Relaxed structures: CaCdO2

In strained CaCdO2, one Cd atom in 8 was replaced by Al or Ga. All runs used one cell of 32 atoms, in which the atoms and the lattice normal to the strained plane relaxed.

CaCdO2 (P4/mmm), under +3.6% of biaxial strain in the (001) plane, relaxed in PBE (Quantum ESPRESSO):
{"group": "P4/mmm", "cell": {"a": 3.521, "c": 4.668}, "sites": [["Ca", "1d", 0.5, 0.5, 0.5], ["Cd", "1a", 0, 0, 0], ["O", "1b", 0, 0, 0.5], ["O", "1c", 0.5, 0.5, 0]]}

Al substituting for Cd in CaCdO2 (P4/mmm), under +3.6% of biaxial strain in the (001) plane, 1 in 8, relaxed in PBE (Quantum ESPRESSO):
{"group": "I4/mmm", "cell": {"a": 9.958, "c": 9.23}, "sites": [["Al", "2a", 0, 0, 0], ["Ca", "16n", 0, 0.2452, 0.2479], ["Cd", "2b", 0, 0, 0.5], ["Cd", "4c", 0, 0.5, 0], ["Cd", "8h", 0.2459, 0.2459, 0], ["O", "4d", 0, 0.5, 0.25], ["O", "4e", 0, 0, 0.2316], ["O", "8f", 0.25, 0.25, 0.25], ["O", "8i", 0, 0.2011, 0], ["O", "8j", 0, 0.2507, 0.5]]}

Ga substituting for Cd in CaCdO2 (P4/mmm), under +3.6% of biaxial strain in the (001) plane, 1 in 8, relaxed in PBE (Quantum ESPRESSO):
{"group": "I4/mmm", "cell": {"a": 9.958, "c": 9.283}, "sites": [["Ca", "16n", 0, 0.2466, 0.2493], ["Cd", "2b", 0, 0, 0.5], ["Cd", "4c", 0, 0.5, 0], ["Cd", "8h", 0.247, 0.247, 0], ["Ga", "2a", 0, 0, 0], ["O", "4d", 0, 0.5, 0.25], ["O", "4e", 0, 0, 0.2419], ["O", "8f", 0.25, 0.25, 0.25], ["O", "8i", 0, 0.2092, 0], ["O", "8j", 0, 0.254, 0.5]]}
